Relaxed structures: CuI

In CuI, every I atom was replaced by H, Cl or Br. Each began in the structure of CuI, and the atoms and the lattice relaxed within its symmetry.

CuH (P63mc), relaxed in PBE (VASP):
{"group": "P6_3mc", "cell": {"a": 2.864, "c": 4.578}, "sites": [["Cu", "2b", "1/3", "2/3", 0.3779], ["H", "2b", "1/3", "2/3", 0.9971]]}
